Relaxed structures: Hf3Ge2

In Hf3Ge2, one Ge atom in 12 was replaced by Na, Rh or Re. All runs used one cell of 30 atoms, in which the atoms and the lattice relaxed.

Na substituting for Ge in Hf3Ge2 (P4/mbm), 1 in 12, relaxed in r2SCAN:
{"group": "Amm2", "cell": {"a": 11.007, "b": 10.177, "c": 10.169}, "sites": [["Ge", "2a", 0, 0, 0.129], ["Ge", "4c", 0.3247, 0, 0.8698], ["Ge", "4c", 0.334, 0, 0.1326], ["Ge", "4d", 0, 0.1315, 0.4966], ["Ge", "8f", 0.3376, 0.1305, 0.4994], ["Hf", "2b", 0.5, 0, 0.3295], ["Hf", "2b", 0.5, 0, 0.6756], ["Hf", "4c", 0.1672, 0, 0.3313], ["Hf", "4c", 0.1701, 0, 0.6576], ["Hf", "4d", 0, 0.2464, 0.2448], ["Hf", "4e", 0.5, 0.1663, 0.0001], ["Hf", "8f", 0.1715, 0.1767, 0.0079], ["Hf", "8f", 0.3323, 0.2493, 0.7497], ["Na", "2a", 0, 0, 0.8724]]}

Na substituting for Ge in Hf3Ge2 (P4/mbm), 1 in 12, relaxed in PBEsol:
{"group": "Amm2", "cell": {"a": 10.901, "b": 10.113, "c": 10.107}, "sites": [["Ge", "2a", 0, 0, 0.1291], ["Ge", "4c", 0.3246, 0, 0.8704], ["Ge", "4c", 0.3336, 0, 0.1317], ["Ge", "4d", 0, 0.1306, 0.497], ["Ge", "8f", 0.3382, 0.1299, 0.4992], ["Hf", "2b", 0.5, 0, 0.3282], ["Hf", "2b", 0.5, 0, 0.6767], ["Hf", "4c", 0.1676, 0, 0.331], ["Hf", "4c", 0.1709, 0, 0.6578], ["Hf", "4d", 0, 0.2464, 0.2453], ["Hf", "4e", 0.5, 0.1666, 0], ["Hf", "8f", 0.1712, 0.1776, 0.0081], ["Hf", "8f", 0.3325, 0.2493, 0.7496], ["Na", "2a", 0, 0, 0.8721]]}

Na substituting for Ge in Hf3Ge2 (P4/mbm), 1 in 12, relaxed in HSE06:
{"group": "Amm2", "cell": {"a": 11.031, "b": 10.191, "c": 10.19}, "sites": [["Ge", "2a", 0, 0, 0.1294], ["Ge", "4c", 0.3254, 0, 0.8699], ["Ge", "4c", 0.3337, 0, 0.1326], ["Ge", "4d", 0, 0.1315, 0.4962], ["Ge", "8f", 0.3377, 0.1304, 0.4995], ["Hf", "2b", 0.5, 0, 0.3294], ["Hf", "2b", 0.5, 0, 0.6751], ["Hf", "4c", 0.1674, 0, 0.3318], ["Hf", "4c", 0.17, 0, 0.6575], ["Hf", "4d", 0, 0.2463, 0.2441], ["Hf", "4e", 0.5, 0.1663, 0.0006], ["Hf", "8f", 0.1719, 0.1766, 0.0078], ["Hf", "8f", 0.3319, 0.2493, 0.7497], ["Na", "2a", 0, 0, 0.8728]]}

Rh substituting for Ge in Hf3Ge2 (P4/mbm), 1 in 12, relaxed in r2SCAN:
{"group": "Amm2", "cell": {"a": 11.146, "b": 10.057, "c": 10.063}, "sites": [["Ge", "2a", 0, 0, 0.1289], ["Ge", "4c", 0.3337, 0, 0.8696], ["Ge", "4c", 0.3343, 0, 0.1305], ["Ge", "4d", 0, 0.1307, 0.4978], ["Ge", "8f", 0.3338, 0.1303, 0.4999], ["Hf", "2b", 0.5, 0, 0.3305], ["Hf", "2b", 0.5, 0, 0.67], ["Hf", "4c", 0.166, 0, 0.6715], ["Hf", "4c", 0.1678, 0, 0.3275], ["Hf", "4d", 0, 0.2433, 0.7513], ["Hf", "4e", 0.5, 0.17, 0.0002], ["Hf", "8f", 0.1678, 0.1704, 0.0015], ["Hf", "8f", 0.3357, 0.2498, 0.2492], ["Rh", "2a", 0, 0, 0.8713]]}

Rh substituting for Ge in Hf3Ge2 (P4/mbm), 1 in 12, relaxed in PBEsol:
{"group": "Amm2", "cell": {"a": 11.031, "b": 9.995, "c": 10.009}, "sites": [["Ge", "2a", 0, 0, 0.1286], ["Ge", "4c", 0.3341, 0, 0.87], ["Ge", "4c", 0.3343, 0, 0.1303], ["Ge", "4d", 0, 0.1303, 0.4977], ["Ge", "8f", 0.3336, 0.1298, 0.4999], ["Hf", "2b", 0.5, 0, 0.3298], ["Hf", "2b", 0.5, 0, 0.6703], ["Hf", "4c", 0.1663, 0, 0.672], ["Hf", "4c", 0.1677, 0, 0.3271], ["Hf", "4d", 0, 0.2432, 0.751], ["Hf", "4e", 0.5, 0.1706, 0.0003], ["Hf", "8f", 0.1679, 0.1705, 0.0015], ["Hf", "8f", 0.3352, 0.2499, 0.2493], ["Rh", "2a", 0, 0, 0.8718]]}

Rh substituting for Ge in Hf3Ge2 (P4/mbm), 1 in 12, relaxed in HSE06:
{"group": "Amm2", "cell": {"a": 11.177, "b": 10.07, "c": 10.074}, "sites": [["Ge", "2a", 0, 0, 0.1282], ["Ge", "4c", 0.3334, 0, 0.8699], ["Ge", "4c", 0.3344, 0, 0.1305], ["Ge", "4d", 0, 0.1307, 0.4975], ["Ge", "8f", 0.3339, 0.1301, 0.5], ["Hf", "2b", 0.5, 0, 0.331], ["Hf", "2b", 0.5, 0, 0.6702], ["Hf", "4c", 0.1661, 0, 0.6711], ["Hf", "4c", 0.1682, 0, 0.3272], ["Hf", "4d", 0, 0.2418, 0.7516], ["Hf", "4e", 0.5, 0.1696, 0.0003], ["Hf", "8f", 0.1681, 0.1706, 0.0018], ["Hf", "8f", 0.337, 0.2498, 0.2491], ["Rh", "2a", 0, 0, 0.8709]]}

Re substituting for Ge in Hf3Ge2 (P4/mbm), 1 in 12, relaxed in r2SCAN:
{"group": "Amm2", "cell": {"a": 11.17, "b": 10.043, "c": 10.105}, "sites": [["Ge", "2a", 0, 0, 0.1352], ["Ge", "4c", 0.3351, 0, 0.1307], ["Ge", "4c", 0.3358, 0, 0.8679], ["Ge", "4d", 0, 0.1289, 0.4956], ["Ge", "8f", 0.3335, 0.131, 0.5], ["Hf", "2b", 0.5, 0, 0.3315], ["Hf", "2b", 0.5, 0, 0.6681], ["Hf", "4c", 0.1642, 0, 0.6738], ["Hf", "4c", 0.1696, 0, 0.3295], ["Hf", "4d", 0, 0.2431, 0.7492], ["Hf", "4e", 0.5, 0.1702, 0.9997], ["Hf", "8f", 0.1676, 0.168, 0.9998], ["Hf", "8f", 0.3378, 0.2495, 0.2491], ["Re", "2a", 0, 0, 0.8768]]}

Re substituting for Ge in Hf3Ge2 (P4/mbm), 1 in 12, relaxed in PBEsol:
{"group": "Amm2", "cell": {"a": 11.051, "b": 9.987, "c": 10.051}, "sites": [["Ge", "2a", 0, 0, 0.1351], ["Ge", "4c", 0.3351, 0, 0.1306], ["Ge", "4c", 0.3361, 0, 0.8684], ["Ge", "4d", 0, 0.1291, 0.4955], ["Ge", "8f", 0.3334, 0.1307, 0.5], ["Hf", "2b", 0.5, 0, 0.3309], ["Hf", "2b", 0.5, 0, 0.6684], ["Hf", "4c", 0.1648, 0, 0.6738], ["Hf", "4c", 0.1694, 0, 0.3294], ["Hf", "4d", 0, 0.2431, 0.7487], ["Hf", "4e", 0.5, 0.1708, 0.9999], ["Hf", "8f", 0.1675, 0.1681, 0], ["Hf", "8f", 0.3371, 0.2496, 0.2491], ["Re", "2a", 0, 0, 0.8766]]}

Re substituting for Ge in Hf3Ge2 (P4/mbm), 1 in 12, relaxed in HSE06:
{"group": "Amm2", "cell": {"a": 11.204, "b": 10.054, "c": 10.121}, "sites": [["Ge", "2a", 0, 0, 0.1353], ["Ge", "4c", 0.3353, 0, 0.1305], ["Ge", "4c", 0.336, 0, 0.8677], ["Ge", "4d", 0, 0.128, 0.4954], ["Ge", "8f", 0.3335, 0.1309, 0.5001], ["Hf", "2b", 0.5, 0, 0.3322], ["Hf", "2b", 0.5, 0, 0.6677], ["Hf", "4c", 0.164, 0, 0.6743], ["Hf", "4c", 0.1701, 0, 0.3292], ["Hf", "4d", 0, 0.2428, 0.7497], ["Hf", "4e", 0.5, 0.1702, 0.9998], ["Hf", "8f", 0.1678, 0.1677, 0.9993], ["Hf", "8f", 0.3395, 0.2495, 0.249], ["Re", "2a", 0, 0, 0.8778]]}
